Computed properties of CdPd6Au (P4/mmm)

CdPd6Au was modelled from MgPd6Au (P4/mmm; itself made from MgPd3 by substitution) by replacing Mg by Cd.

Method
Quantum ESPRESSO relaxed the cell in PBEsol, with GBRV 1.5 ultrasoft PBEsol pseudopotentials, cutoffs of 50 Ry for the orbitals and 400 Ry for the density, and Gaussian smearing of 0.1 eV. A copy was also relaxed with the machine-learned potential SevenNet-0.

Computing times, on virtual CPUs of a shared server
Method | k-points | One run
PBEsol (Quantum ESPRESSO) | 10×10×5 | 3.4 min on 8 CPUs
SevenNet-0 | n/a | under 1 s on 1 CPU
One run is the wall time to compute the 8-atom cell from scratch, at fixed geometry with those k-points, plus any analysis of its bands, orbitals and charges, which differs between methods.

The density of states is a broadened average over interpolated bands, and can be 20% or more from the value at the Fermi level itself.

Structure
The crystal is tetragonal (P4/mmm). Its primitive cell in JSON:
{"lattice_angstrom": [[0.0, -2.7856, 2.7856], [0.0, 2.7856, 2.7856], [-7.889, 0.0, 0.0]], "species": ["Cd", "Pd", "Pd", "Pd", "Pd", "Pd", "Pd", "Au"], "fractional": [[0.0, 0.0, 0.0], [0.5, 0.5, 0.0], [0.5, 0.0, 0.2513], [0.0, 0.5, 0.2513], [0.5, 0.5, 0.5], [0.5, 0.0, 0.7487], [0.0, 0.5, 0.7487], [0.0, 0.0, 0.5]]}

Properties
Property | Method and value
Formation energy (eV/atom) | PBEsol gives −0.155, SevenNet-0 gives −0.144
Volume per atom (Å³) | PBEsol gives 15.30, SevenNet-0 gives 16.39
Bulk modulus (GPa) | SevenNet-0 gives 144
Density of states at E_F (states/eV per atom) | PBEsol gives 1.05

It has no band gap in PBEsol, and the states at the Fermi level are mainly Pd d.

Stability
At 0 K, SevenNet-0 finds no imaginary vibration in a supercell of 32 atoms.